Relaxed structures from a DFT study of C on O's site in ZrO2 (P21/c)

They can include metastable forms and reference structures, such as a clean host or a free molecule. Learned potentials proposed many of the starting structures, and made any amorphous part.

A periodic cell (CO95Zr48, charge +1, atomic moments summing to 0.6 μB), relaxed in r2SCAN:
144
Lattice="-4.2916 10.4506 -5.2504 -4.2916 -10.4506 -5.2504 -6.8758 0 10.5295" pbc="T T T"
Zr -7.734 0.159 -9.026
O -9.166 1.357 -7.986
O -8.744 -1.342 -7.749
O -6.948 -4.409 -7.043
Zr -10.323 -0.218 -6.747
Zr -8.247 2.532 -6.376
Zr -8.087 -2.856 -6.343
O -6.287 -1.895 -6.1
C -6.983 0.789 -6.07
O -6.4 3.493 -6.071
O -4.541 -9.201 -5.372
O -4.513 -3.982 -5.355
O -4.525 6.488 -5.364
O -9.702 1.292 -5.302
O -4.443 1.276 -5.343
O -9.214 -1.303 -5.13
O -7.121 1.421 -4.79
O -7.372 -3.5 -4.419
O -7.352 6.939 -4.426
Zr -5.641 -7.607 -4.162
Zr -5.551 2.855 -4.17
Zr -10.796 -2.412 -4.138
Zr -5.632 -2.424 -4.145
Zr -5.638 8.034 -4.137
Zr -8.568 -5.015 -3.723
Zr -3.386 -4.999 -3.733
Zr -8.584 0.147 -3.717
Zr -3.358 0.223 -3.716
Zr -8.553 5.442 -3.698
Zr -3.369 5.445 -3.717
O -6.843 -6.102 -3.436
O -11.968 -0.887 -3.405
O -6.841 -0.93 -3.428
O -6.864 4.228 -3.424
O -4.953 1.355 -2.751
O -10.131 -3.875 -2.716
O -4.971 -3.872 -2.727
O -10.122 1.325 -2.707
O -4.966 6.559 -2.737
O -4.535 -6.508 -2.548
O -9.625 -1.334 -2.499
O -4.489 -1.332 -2.505
O -9.648 3.871 -2.477
O -4.48 3.88 -2.519
O -7.717 0.987 -1.956
O -2.641 -4.351 -1.81
O -7.811 -4.337 -1.797
O -12.951 0.862 -1.757
O -2.636 0.863 -1.8
O -7.773 6.091 -1.811
Zr -6.104 -5.408 -1.516
Zr -11.222 -0.216 -1.49
Zr -6.056 -0.216 -1.538
Zr -6.056 4.984 -1.514
Zr -8.987 -2.821 -1.067
Zr -3.826 -2.828 -1.097
Zr -8.972 2.39 -1.083
Zr -3.821 2.388 -1.098
Zr -8.97 7.609 -1.087
O -7.231 -6.969 -0.796
O -2.086 -1.755 -0.808
O -7.269 -1.691 -0.788
O -7.259 3.505 -0.773
O -2.082 3.469 -0.819
O -7.238 8.714 -0.807
O -12.418 -1.716 -0.741
O -5.402 -3.952 -0.102
O -10.566 -3.936 -0.075
O -10.549 1.264 -0.078
O -5.388 1.26 -0.113
O -10.542 6.483 -0.092
O -5.404 6.471 -0.105
O -10.046 -6.485 0.136
O -10.079 -1.264 0.134
O -4.907 -1.274 0.122
O -10.069 3.94 0.15
O -4.915 3.938 0.117
O -4.932 -6.483 0.157
O -8.214 -3.486 0.832
O -8.192 1.692 0.797
O -3.059 1.729 0.82
O -8.219 6.948 0.829
O -8.228 -8.714 0.85
O -13.388 -3.447 0.883
O -13.414 1.74 0.946
Zr -6.516 -7.625 1.148
Zr -6.483 -2.387 1.119
Zr -6.487 2.821 1.119
Zr -11.655 -2.367 1.167
Zr -11.649 2.809 1.151
Zr -9.408 -5 1.547
Zr -4.238 0.208 1.536
Zr -9.404 5.423 1.549
Zr -9.397 0.205 1.554
O -7.68 -6.095 1.844
O -7.659 -0.877 1.837
O -2.487 -0.867 1.826
O -7.675 4.334 1.845
O -12.825 4.356 1.834
O -12.856 -0.791 1.952
O -10.99 -3.896 2.544
O -5.826 -3.888 2.533
O -5.803 1.335 2.526
O -10.972 6.557 2.535
O -10.979 1.32 2.563
O -10.442 -1.391 2.739
O -10.485 -6.582 2.772
O -5.327 -1.351 2.756
O -10.499 3.865 2.772
O -5.342 3.876 2.757
O -10.489 9.091 2.771
O -8.652 -4.372 3.475
O -8.63 0.872 3.46
O -3.462 0.883 3.453
O -8.645 6.095 3.477
Zr -12.078 5.009 3.744
Zr -12.061 -5.453 3.754
Zr -6.924 -5.46 3.767
Zr -6.904 -0.228 3.751
Zr -6.906 5.009 3.757
Zr -11.992 -0.255 3.854
Zr -9.841 -8.059 4.194
Zr -9.816 -2.85 4.173
Zr -9.791 2.39 4.171
Zr -4.673 2.388 4.165
Zr -9.827 7.603 4.175
O -8.104 -6.996 4.479
O -8.086 -1.752 4.456
O -8.08 3.487 4.465
O -6.244 1.263 5.156
O -10.928 -6.508 5.392
O -10.899 -1.276 5.407
O -5.759 -1.278 5.387
O -10.926 3.951 5.398
O -10.933 9.178 5.39
O -9.069 -3.485 6.098
O -9.043 1.744 6.107
Zr -7.336 -2.406 6.375
Zr -7.322 2.827 6.384
Zr -5.116 0.208 6.804
O -8.517 -0.878 7.087
O -8.514 4.359 7.075
O -6.679 1.335 7.794
Zr -7.784 -0.23 8.995

A periodic cell (CO95Zr48, charge +3, atomic moments summing to 0.7 μB), relaxed in r2SCAN:
144
Lattice="-4.2916 10.4506 -5.2504 -4.2916 -10.4506 -5.2504 -6.8758 0 10.5295" pbc="T T T"
Zr -7.784 0.085 -8.97
O -9.226 1.299 -7.92
O -8.76 -1.328 -7.76
C -6.446 1.755 -7.392
O -6.955 -4.348 -7.067
Zr -10.42 -0.252 -6.752
O -6.241 2.935 -6.662
Zr -8.118 -2.831 -6.335
Zr -8.387 2.422 -6.298
O -6.427 -1.621 -6.067
O -4.547 -3.954 -5.37
O -4.526 6.493 -5.384
O -9.783 1.241 -5.313
O -4.513 1.231 -5.347
O -9.22 -1.272 -5.131
O -7.354 1.687 -4.588
O -7.35 -3.473 -4.452
O -7.389 6.975 -4.427
Zr -5.623 -7.599 -4.151
Zr -5.671 8.018 -4.167
Zr -10.788 -2.383 -4.126
Zr -5.624 -2.383 -4.144
Zr -5.612 2.727 -4.132
Zr -8.557 -4.997 -3.737
Zr -3.372 -5.015 -3.741
Zr -8.554 0.2 -3.705
Zr -3.365 0.202 -3.716
Zr -8.553 5.436 -3.713
Zr -3.425 5.436 -3.75
O -6.812 4.3 -3.563
O -6.814 -6.082 -3.461
O -6.818 -0.878 -3.423
O -11.972 -0.846 -3.41
O -4.981 6.573 -2.751
O -10.123 -3.865 -2.729
O -4.95 -3.868 -2.735
O -4.954 1.345 -2.733
O -10.122 1.35 -2.706
O -4.524 -6.572 -2.519
O -9.641 -1.323 -2.494
O -4.479 -1.337 -2.511
O -9.663 3.883 -2.501
O -4.482 3.867 -2.532
O -7.808 -4.333 -1.812
O -7.759 0.91 -1.846
O -2.618 0.866 -1.793
O -7.788 6.072 -1.823
O -2.692 -4.522 -1.717
O -12.994 0.876 -1.691
Zr -6.103 -5.403 -1.533
Zr -11.226 -0.186 -1.491
Zr -6.056 -0.231 -1.51
Zr -6.048 5 -1.544
Zr -8.987 -2.803 -1.083
Zr -3.833 -2.844 -1.105
Zr -8.959 2.4 -1.105
Zr -3.804 2.399 -1.091
Zr -8.992 7.6 -1.098
O -2.072 -1.792 -0.868
O -7.233 -6.973 -0.799
O -12.407 -1.716 -0.767
O -7.253 -1.724 -0.792
O -7.222 3.483 -0.84
O -2.046 3.469 -0.82
O -7.256 8.679 -0.809
O -12.418 3.388 -0.706
O -5.409 -3.967 -0.101
O -10.572 -3.918 -0.092
O -10.565 1.303 -0.075
O -5.367 1.266 -0.109
O -10.56 6.495 -0.084
O -5.4 6.486 -0.118
O -10.071 -6.462 0.114
O -4.932 -6.499 0.125
O -4.902 -1.285 0.113
O -10.078 -1.242 0.137
O -10.031 3.982 0.113
O -4.895 3.955 0.102
O -8.226 -3.482 0.838
O -8.204 1.746 0.809
O -3.02 1.723 0.822
O -8.223 6.985 0.829
O -8.268 -8.684 0.874
O -13.406 -3.439 0.874
Zr -11.657 -2.379 1.123
Zr -6.481 -2.402 1.119
Zr -6.472 2.836 1.1
Zr -6.556 -7.615 1.16
Zr -11.502 2.891 1.161
Zr -9.423 -4.973 1.532
Zr -9.357 0.221 1.535
Zr -4.255 0.215 1.523
Zr -9.361 5.465 1.533
O -12.695 4.521 1.715
O -7.651 -0.875 1.83
O -2.504 -0.871 1.804
O -13.4 1.92 1.766
O -7.647 4.371 1.806
O -7.728 -6.113 1.878
O -12.856 -0.767 1.869
O -10.99 -3.863 2.531
O -5.854 -3.904 2.541
O -5.82 1.348 2.514
O -10.878 1.361 2.536
O -10.979 6.567 2.553
O -10.535 -6.548 2.722
O -5.325 -1.358 2.745
O -10.435 3.891 2.739
O -5.332 3.889 2.739
O -10.507 -1.339 2.764
O -10.496 9.105 2.768
O -8.688 -4.394 3.508
O -8.625 0.861 3.481
O -3.518 0.866 3.461
O -8.643 6.112 3.463
Zr -12.104 -5.402 3.738
Zr -6.895 -0.221 3.748
Zr -6.903 5.026 3.733
Zr -12.028 5.071 3.659
Zr -6.945 -5.452 3.767
Zr -11.98 -0.236 3.767
Zr -9.888 -7.961 4.058
Zr -9.825 -2.834 4.189
Zr -9.806 2.384 4.171
Zr -4.697 2.407 4.16
Zr -9.817 7.623 4.177
O -8.113 3.505 4.44
O -8.09 -1.758 4.453
O -11.213 -9.161 5.215
O -6.265 1.28 5.152
O -11.108 3.942 5.327
O -10.891 -6.493 5.381
O -10.913 -1.281 5.393
O -5.767 -1.263 5.383
O -10.966 9.183 5.386
O -9.106 1.775 6.101
O -9.127 -3.417 6.152
Zr -7.368 2.849 6.342
Zr -7.347 -2.389 6.366
Zr -5.13 0.211 6.804
O -8.496 -0.833 7.076
O -8.564 4.379 7.057
O -6.709 1.365 7.775
Zr -7.774 -0.217 8.992

A periodic cell (CO95Zr48, charge +6), relaxed in r2SCAN:
144
Lattice="-4.2916 10.4506 -5.2504 -4.2916 -10.4506 -5.2504 -6.8758 0 10.5295" pbc="T T T"
Zr -7.828 0.011 -9.028
O -9.102 1.281 -7.88
O -8.77 -1.352 -7.784
O -6.946 -4.327 -7.067
O -6.537 2.385 -7.008
Zr -10.428 -0.259 -6.764
Zr -8.118 -2.812 -6.327
Zr -8.518 2.448 -6.194
O -6.427 -1.56 -6.062
O -4.569 1.252 -5.361
O -4.483 6.516 -5.355
O -4.412 -9.177 -5.334
O -4.572 -3.93 -5.349
O -9.841 1.229 -5.292
O -4.355 3.931 -5.245
O -9.214 -1.259 -5.144
O -7.35 1.721 -4.65
O -7.349 -3.459 -4.453
O -7.375 6.937 -4.443
Zr -5.661 -2.337 -4.15
Zr -5.699 8.013 -4.153
Zr -5.656 -7.605 -4.141
Zr -10.775 -2.372 -4.122
Zr -5.606 2.732 -4.037
Zr -8.561 -4.986 -3.729
Zr -3.547 -4.944 -3.733
Zr -8.56 0.191 -3.711
Zr -3.362 0.214 -3.71
Zr -8.56 5.437 -3.687
Zr -3.4 5.46 -3.709
O -6.837 4.278 -3.533
O -6.807 -6.063 -3.446
O -6.819 -0.853 -3.419
O -11.982 -0.845 -3.387
O -10.133 -3.852 -2.715
O -4.977 -3.85 -2.725
O -4.944 1.342 -2.702
O -10.096 1.352 -2.714
O -4.981 6.567 -2.741
O -4.534 -6.571 -2.483
O -9.627 -1.308 -2.504
O -4.485 -1.338 -2.511
O -9.672 3.893 -2.502
O -4.471 3.878 -2.524
O -7.705 0.941 -1.894
O -2.649 -4.525 -1.777
O -7.822 -4.32 -1.804
O -2.623 0.874 -1.802
O -7.786 6.085 -1.813
O -12.955 0.942 -1.67
Zr -6.155 -5.397 -1.502
Zr -11.213 -0.184 -1.521
Zr -6.039 -0.236 -1.495
Zr -6.035 5.031 -1.525
Zr -8.862 2.42 -1.171
Zr -8.994 -2.792 -1.072
Zr -3.84 -2.832 -1.086
Zr -3.806 2.402 -1.065
Zr -8.986 7.625 -1.093
O -2.084 -1.805 -0.861
O -7.239 -6.985 -0.786
O -7.264 -1.701 -0.782
O -7.171 3.485 -0.838
O -2.056 3.477 -0.792
O -7.25 8.692 -0.803
O -12.421 -1.657 -0.724
O -12.385 3.502 -0.63
O -5.408 -3.966 -0.094
O -10.592 -3.896 -0.072
O -10.487 1.306 -0.131
O -5.37 1.261 -0.083
O -10.544 6.504 -0.072
O -5.396 6.505 -0.106
O -10.101 -6.461 0.125
O -4.895 -1.298 0.117
O -10.086 -1.229 0.139
O -9.918 4.016 0.075
O -4.885 3.967 0.121
O -4.986 -6.495 0.164
O -8.227 -3.487 0.83
O -3.024 1.72 0.837
O -8.222 1.775 0.813
O -8.215 7.018 0.835
O -8.301 -8.686 0.879
O -13.4 -3.399 0.898
Zr -11.249 2.825 0.969
Zr -11.648 -2.368 1.14
Zr -6.488 -2.405 1.116
Zr -6.46 2.841 1.12
Zr -6.612 -7.621 1.202
O -13.519 1.953 1.33
Zr -9.439 -4.97 1.536
Zr -9.324 0.208 1.536
Zr -4.275 0.213 1.54
Zr -9.31 5.499 1.543
O -7.655 -0.873 1.846
O -2.507 -0.866 1.8
O -7.642 4.379 1.822
O -7.748 -6.111 1.896
O -12.87 -0.667 1.929
O -12.995 3.977 2.017
C -13.391 2.77 2.31
O -5.846 -3.885 2.546
O -5.838 1.35 2.537
O -10.948 1.369 2.506
O -10.995 -3.862 2.553
O -10.992 6.577 2.551
O -10.521 3.943 2.682
O -10.532 -6.556 2.759
O -10.498 -1.352 2.772
O -5.338 -1.344 2.753
O -5.334 3.897 2.755
O -10.498 9.111 2.762
O -8.668 -4.363 3.471
O -8.677 0.859 3.487
O -3.508 0.881 3.456
O -8.651 6.13 3.475
Zr -12.108 -5.412 3.747
Zr -6.92 -5.394 3.74
Zr -11.947 5.222 3.733
Zr -11.895 -0.253 3.79
Zr -6.913 -0.212 3.763
Zr -6.899 5.033 3.752
Zr -9.883 -7.964 4.115
Zr -9.813 -2.867 4.195
Zr -9.827 2.409 4.162
Zr -4.711 2.404 4.165
Zr -9.775 7.671 4.181
O -8.114 -1.755 4.479
O -8.16 3.534 4.451
O -6.296 1.286 5.163
O -10.908 -6.469 5.415
O -10.893 -1.283 5.389
O -5.78 -1.251 5.385
O -10.99 9.157 5.359
O -9.051 -3.61 6.131
O -9.146 1.797 6.089
Zr -7.344 -2.383 6.353
Zr -7.377 2.843 6.357
Zr -5.149 0.219 6.815
O -8.524 -0.863 7.075
O -8.57 4.376 7.08
O -6.705 1.367 7.796
Zr -7.797 -0.215 8.984

A periodic cell (CO95Zr48, charge +5, atomic moments summing to 0.7 μB), relaxed in r2SCAN:
144
Lattice="-4.2916 10.4506 -5.2504 -4.2916 -10.4506 -5.2504 -6.8758 0 10.5295" pbc="T T T"
Zr -7.808 0.051 -9.046
O -9.108 1.291 -7.897
O -8.759 -1.335 -7.788
O -6.948 -4.329 -7.074
O -6.503 2.37 -7.022
Zr -10.416 -0.252 -6.763
Zr -8.114 -2.811 -6.34
Zr -8.467 2.461 -6.241
O -6.427 -1.564 -6.063
O -4.577 -3.926 -5.357
O -4.546 1.248 -5.352
O -4.496 6.513 -5.365
O -4.449 -9.182 -5.349
O -9.809 1.239 -5.308
O -4.349 3.935 -5.241
O -9.208 -1.258 -5.146
O -7.337 1.725 -4.65
O -7.354 -3.454 -4.456
O -7.378 6.961 -4.43
Zr -5.658 -2.34 -4.152
Zr -5.686 8.026 -4.156
Zr -5.655 -7.602 -4.146
Zr -10.781 -2.376 -4.129
Zr -5.604 2.727 -4.047
Zr -8.566 -4.983 -3.734
Zr -3.542 -4.955 -3.727
Zr -8.556 0.209 -3.718
Zr -3.363 0.211 -3.71
Zr -8.552 5.441 -3.696
Zr -3.408 5.453 -3.719
O -6.822 -6.066 -3.451
O -6.826 4.287 -3.539
O -11.983 -0.851 -3.393
O -6.82 -0.849 -3.425
O -10.139 -3.856 -2.72
O -4.988 -3.847 -2.722
O -4.947 1.342 -2.704
O -10.106 1.352 -2.718
O -4.98 6.574 -2.749
O -4.559 -6.553 -2.49
O -9.628 -1.31 -2.507
O -4.488 -1.335 -2.509
O -9.658 3.888 -2.51
O -4.473 3.876 -2.523
O -7.716 0.944 -1.89
O -7.827 -4.319 -1.81
O -2.627 0.873 -1.801
O -7.784 6.081 -1.814
O -2.666 -4.501 -1.748
O -12.969 0.913 -1.668
Zr -6.152 -5.396 -1.505
Zr -11.216 -0.193 -1.516
Zr -6.05 -0.233 -1.497
Zr -6.038 5.025 -1.528
Zr -8.89 2.417 -1.151
Zr -8.999 -2.796 -1.074
Zr -3.839 -2.827 -1.087
Zr -3.81 2.4 -1.068
Zr -8.984 7.616 -1.089
O -2.085 -1.79 -0.854
O -7.246 -6.977 -0.787
O -7.267 -1.703 -0.783
O -7.186 3.487 -0.836
O -2.072 3.481 -0.799
O -7.249 8.692 -0.809
O -12.419 -1.68 -0.734
O -12.385 3.483 -0.686
O -5.408 -3.966 -0.093
O -10.591 -3.909 -0.077
O -10.485 1.278 -0.126
O -5.375 1.261 -0.087
O -10.557 6.502 -0.074
O -5.395 6.507 -0.115
O -10.096 -6.468 0.127
O -4.964 -6.492 0.146
O -4.902 -1.293 0.121
O -10.086 -1.246 0.144
O -9.95 4.005 0.082
O -4.894 3.967 0.117
O -8.227 -3.487 0.83
O -3.033 1.725 0.836
O -8.207 1.758 0.81
O -8.217 6.997 0.835
O -8.283 -8.691 0.878
O -13.404 -3.413 0.889
Zr -11.33 2.779 1.001
Zr -11.655 -2.371 1.142
Zr -6.485 -2.41 1.118
Zr -6.462 2.838 1.117
Zr -6.589 -7.616 1.181
O -13.529 1.969 1.235
Zr -9.434 -4.976 1.537
Zr -9.317 0.198 1.533
Zr -4.272 0.212 1.539
Zr -9.334 5.467 1.53
O -2.503 -0.86 1.802
O -7.651 4.365 1.822
O -7.73 -6.101 1.873
O -7.645 -0.885 1.853
O -12.863 -0.68 1.924
O -13.053 4.084 1.979
C -13.192 2.766 2.267
O -10.997 -3.867 2.546
O -5.84 -3.889 2.544
O -10.905 1.308 2.516
O -5.83 1.347 2.535
O -11.001 6.556 2.543
O -10.528 3.911 2.7
O -10.53 -6.559 2.76
O -10.493 -1.365 2.776
O -5.327 -1.347 2.756
O -5.338 3.895 2.755
O -10.502 9.096 2.76
O -8.668 -4.373 3.477
O -8.646 0.863 3.486
O -3.502 0.884 3.457
O -8.661 6.115 3.469
Zr -12.107 -5.414 3.743
Zr -6.92 -5.421 3.745
Zr -6.906 5.027 3.749
Zr -11.969 5.194 3.712
Zr -11.895 -0.246 3.785
Zr -6.902 -0.22 3.767
Zr -9.876 -7.966 4.136
Zr -9.814 -2.873 4.195
Zr -9.82 2.397 4.156
Zr -4.709 2.403 4.167
Zr -9.784 7.654 4.176
O -8.109 -1.76 4.477
O -8.153 3.527 4.454
O -6.285 1.282 5.165
O -10.938 -6.462 5.401
O -10.894 -1.282 5.389
O -5.776 -1.258 5.389
O -10.977 9.166 5.356
O -9.065 -3.585 6.138
O -9.135 1.792 6.093
Zr -7.349 -2.387 6.356
Zr -7.371 2.841 6.362
Zr -5.145 0.219 6.817
O -8.523 -0.858 7.071
O -8.573 4.371 7.075
O -6.703 1.363 7.793
Zr -7.795 -0.214 8.979

A periodic cell (CO47Zr24, charge +2), relaxed in r2SCAN:
72
Lattice="6.0144 -5.2253 -5.2696 6.0144 5.2253 -5.2696 3.4302 0 10.5104" pbc="T T T"
O 8.497 0.852 -7.075
Zr 10.198 -0.273 -6.788
Zr 7.344 2.391 -6.373
Zr 7.326 -2.821 -6.327
O 9.071 -1.796 -6.056
O 10.801 1.248 -5.345
O 11.413 -1.271 -5.176
O 6.239 3.97 -5.154
O 6.255 -1.266 -5.144
O 8.036 1.808 -4.385
O 8.065 -3.465 -4.316
Zr 9.859 -2.403 -4.147
Zr 9.755 2.878 -4.132
Zr 12.08 0.211 -3.776
Zr 6.91 0.207 -3.739
O 8.697 -0.796 -3.506
O 5.321 -3.922 -2.722
O 10.477 1.343 -2.737
O 5.354 1.359 -2.736
O 5.772 -1.332 -2.542
O 11.015 -1.33 -2.543
O 5.827 3.909 -2.515
O 12.848 0.919 -1.9
O 2.481 0.865 -1.766
C 8.115 -3.639 -1.73
O 7.638 0.747 -1.737
Zr 14.535 -0.23 -1.555
Zr 9.471 -0.136 -1.627
Zr 4.221 -0.16 -1.519
O 8.337 -2.389 -1.411
Zr 6.148 -2.803 -1.12
Zr 6.503 2.407 -1.106
O 3.072 -1.744 -0.795
O 8.212 3.556 -0.834
O 4.916 1.299 -0.116
O 10.083 1.28 -0.148
O 10.351 -1.279 0.059
O 5.356 -1.228 0.123
O 7.23 -3.506 0.647
O 12.409 1.701 0.787
O 7.26 1.765 0.794
Zr 8.984 2.842 1.085
Zr 8.997 -2.498 1.151
Zr 0.823 0.195 1.492
Zr 6.103 0.236 1.496
Zr 11.179 0.203 1.496
O 7.809 -0.924 1.705
O 12.897 -0.912 1.814
O 7.793 4.362 1.794
O 2.578 -0.802 1.898
O 9.623 -3.886 2.529
O 4.568 1.349 2.506
O 9.632 1.33 2.478
O 4.991 -1.352 2.72
O 10.118 -1.38 2.735
O 10.101 3.873 2.74
O 6.846 0.866 3.426
Zr 3.513 -0.243 3.745
Zr 8.562 -0.211 3.707
Zr 5.643 2.378 4.148
Zr 5.651 -2.831 4.156
O 7.369 -1.727 4.436
O 7.32 3.514 4.453
O 9.191 -3.961 5.145
O 9.2 1.266 5.12
O 4.09 1.241 5.19
O 4.576 -1.287 5.383
O 6.384 1.733 6.074
Zr 8.082 -2.379 6.335
Zr 8.101 2.821 6.358
Zr 5.206 0.201 6.8
O 6.908 -0.875 7.083

A periodic cell (CO47Zr24, charge +4), relaxed in r2SCAN:
72
Lattice="6.0144 -5.2253 -5.2696 6.0144 5.2253 -5.2696 3.4302 0 10.5104" pbc="T T T"
O 8.486 0.864 -7.115
Zr 10.196 -0.231 -6.832
Zr 7.319 2.393 -6.392
O 9.037 -1.813 -6.068
O 10.842 1.278 -5.384
O 11.433 -1.235 -5.256
O 6.275 -1.263 -5.205
O 6.193 3.945 -5.189
O 7.979 1.842 -4.401
Zr 9.921 -2.248 -4.237
Zr 9.748 2.826 -4.182
Zr 6.9 0.199 -3.776
Zr 12.102 0.237 -3.797
O 8.048 -3.315 -3.682
O 8.773 -0.652 -3.64
O 10.499 1.353 -2.758
O 5.432 -3.937 -2.682
O 5.326 1.35 -2.734
O 5.781 -1.339 -2.579
O 11.051 -1.334 -2.619
O 5.82 3.891 -2.566
C 8.542 -3.489 -2.362
O 12.889 0.961 -1.954
Zr 9.453 -0.143 -1.672
O 7.609 0.694 -1.742
O 2.449 0.87 -1.743
O 8.369 -2.33 -1.577
Zr 4.18 -0.179 -1.554
Zr 14.538 -0.219 -1.575
Zr 6.263 -2.767 -1.126
Zr 6.47 2.357 -1.128
O 8.169 3.507 -0.87
O 3.04 -1.748 -0.817
O 10.091 1.259 -0.168
O 4.857 1.271 -0.051
O 5.377 -1.297 0.033
O 10.358 -1.307 -0.005
O 7.277 -3.531 0.55
O 12.466 1.667 0.736
O 7.206 1.758 0.78
Zr 8.992 -2.526 1.059
Zr 8.947 2.812 1.075
Zr 6.11 0.162 1.44
Zr 0.833 0.075 1.484
Zr 11.174 0.22 1.462
O 7.771 -0.912 1.591
O 12.877 -0.918 1.807
O 2.601 -0.808 1.839
O 7.802 4.37 1.77
O 9.608 -3.869 2.486
O 9.592 1.328 2.46
O 4.945 -1.319 2.689
O 10.043 -1.343 2.661
O 4.029 1.514 2.671
O 10.086 3.876 2.723
O 6.643 0.853 3.337
Zr 8.491 -0.176 3.67
Zr 3.458 -0.328 3.774
Zr 10.699 -2.743 4.024
Zr 5.652 -2.835 4.136
Zr 5.606 2.428 4.192
O 7.373 -1.714 4.41
O 7.292 3.525 4.434
O 9.136 1.249 5.092
O 9.362 -3.937 5.15
O 4.044 1.183 5.188
O 4.546 -1.329 5.367
O 6.333 1.744 6.067
Zr 8.124 -2.387 6.308
Zr 8.071 2.801 6.342
Zr 5.185 0.167 6.789
O 6.909 -0.886 7.053

A periodic cell (CO47Zr24, charge +4), relaxed in r2SCAN:
72
Lattice="6.0144 -5.2253 -5.2696 6.0144 5.2253 -5.2696 3.4302 0 10.5104" pbc="T T T"
O 8.606 0.937 -7.115
Zr 10.253 -0.263 -6.797
Zr 7.355 2.39 -6.383
Zr 7.351 -2.819 -6.318
O 9.074 -1.748 -6.054
O 10.959 1.282 -5.343
O 11.408 -1.291 -5.19
O 6.201 3.93 -5.2
O 6.262 -1.264 -5.137
O 8.062 -3.503 -4.373
O 8.074 1.761 -4.429
Zr 9.8 -2.416 -4.157
Zr 9.779 2.823 -4.168
Zr 12.056 0.134 -3.77
Zr 6.914 0.215 -3.741
O 8.661 -0.848 -3.453
O 10.477 1.298 -2.752
O 5.323 1.357 -2.752
O 5.523 -3.905 -2.697
O 11.011 -1.318 -2.567
O 5.838 3.893 -2.554
O 5.784 -1.312 -2.549
O 12.916 1.014 -2.038
O 2.515 0.872 -1.775
O 7.632 0.765 -1.749
Zr 14.541 -0.21 -1.603
Zr 9.442 -0.138 -1.598
Zr 4.23 -0.161 -1.512
Zr 6.238 -2.702 -1.149
Zr 6.48 2.394 -1.119
O 8.335 -2.213 -1.022
O 8.206 3.528 -0.851
O 3.07 -1.72 -0.774
C 8.425 -3.631 -0.724
O 10.114 1.316 -0.15
O 4.917 1.27 -0.1
O 5.417 -1.282 0.082
O 10.456 -1.234 0.095
O 7.539 -3.685 0.432
O 12.482 1.68 0.718
O 7.268 1.741 0.786
Zr 8.987 2.828 1.065
Zr 9.107 -2.288 1.28
Zr 0.832 0.12 1.4
Zr 6.075 0.263 1.503
Zr 11.249 0.267 1.505
O 7.775 -0.921 1.774
O 12.924 -0.912 1.827
O 7.771 4.317 1.795
O 2.579 -0.831 1.874
O 9.676 -3.851 2.509
O 4.487 1.331 2.52
O 9.665 1.35 2.488
O 4.988 -1.395 2.673
O 10.105 3.889 2.72
O 10.155 -1.292 2.786
O 6.824 0.906 3.4
Zr 3.496 -0.337 3.682
Zr 8.549 -0.169 3.743
Zr 5.683 -2.838 4.125
Zr 5.661 2.43 4.095
O 7.297 3.545 4.432
O 7.366 -1.683 4.457
O 3.755 1.354 5.044
O 9.184 -3.97 5.114
O 9.189 1.281 5.126
O 4.569 -1.206 5.335
O 6.227 1.739 6.009
Zr 8.129 -2.385 6.313
Zr 8.058 2.807 6.34
Zr 5.239 0.15 6.856
O 6.91 -0.91 7.105

A periodic cell (CO47Zr24, charge +4), relaxed in r2SCAN:
72
Lattice="6.0144 -5.2253 -5.2696 6.0144 5.2253 -5.2696 3.4302 0 10.5104" pbc="T T T"
O 8.624 0.987 -7.145
Zr 10.239 -0.209 -6.78
Zr 7.331 -2.823 -6.386
Zr 7.359 2.402 -6.375
O 9.02 -1.695 -6.038
O 10.989 1.326 -5.331
O 6.244 -1.274 -5.168
O 11.341 -1.291 -5.162
O 6.247 3.948 -5.185
O 8.126 1.724 -4.487
O 8.103 -3.563 -4.41
Zr 9.746 -2.384 -4.172
Zr 9.825 2.811 -4.18
Zr 6.899 0.25 -3.776
Zr 11.935 0.071 -3.636
O 8.579 -0.893 -3.405
O 5.311 1.349 -2.767
O 5.555 -3.893 -2.715
O 10.449 1.304 -2.722
O 5.765 -1.303 -2.566
O 10.896 -1.347 -2.502
O 5.832 3.902 -2.53
O 12.93 1.042 -2.068
O 2.51 0.929 -1.881
O 7.675 0.996 -1.867
Zr 4.173 -0.197 -1.566
Zr 14.553 -0.208 -1.591
Zr 9.32 -0.19 -1.514
Zr 6.362 -2.66 -1.163
Zr 6.338 2.378 -1.165
O 8.175 -1.836 -0.814
C 7.742 -4.83 -0.692
O 3.017 -1.648 -0.717
O 7.907 4.335 -0.597
O 4.916 1.271 -0.163
O 10.067 1.285 -0.121
O 5.416 -1.268 0.051
O 10.532 -1.259 0.103
O 7.445 -4.138 0.38
O 7.331 1.777 0.618
O 12.492 1.625 0.678
Zr 9.107 -2.372 1.07
Zr 9.009 2.819 1.181
Zr 0.871 0.126 1.426
Zr 6.19 0.259 1.405
Zr 11.249 0.234 1.501
O 7.798 -0.971 1.754
O 12.917 -0.918 1.885
O 2.605 -0.892 1.997
O 7.647 4.133 1.981
O 9.633 -3.885 2.422
O 4.567 1.331 2.427
O 9.671 1.355 2.492
O 5.098 -1.393 2.633
O 10.127 -1.338 2.72
O 10.111 3.911 2.711
O 6.892 0.95 3.298
Zr 3.754 -0.169 3.561
Zr 8.554 -0.229 3.712
Zr 5.656 -2.879 4.134
Zr 5.721 2.427 4.123
O 7.303 -1.651 4.473
O 7.283 3.644 4.548
O 9.209 -3.956 5.1
O 4.148 1.284 5.063
O 9.217 1.279 5.103
O 4.423 -1.311 5.27
O 6.437 1.684 5.998
Zr 8.118 -2.389 6.302
Zr 8.086 2.846 6.35
Zr 5.213 0.211 6.737
O 6.843 -0.971 7.096
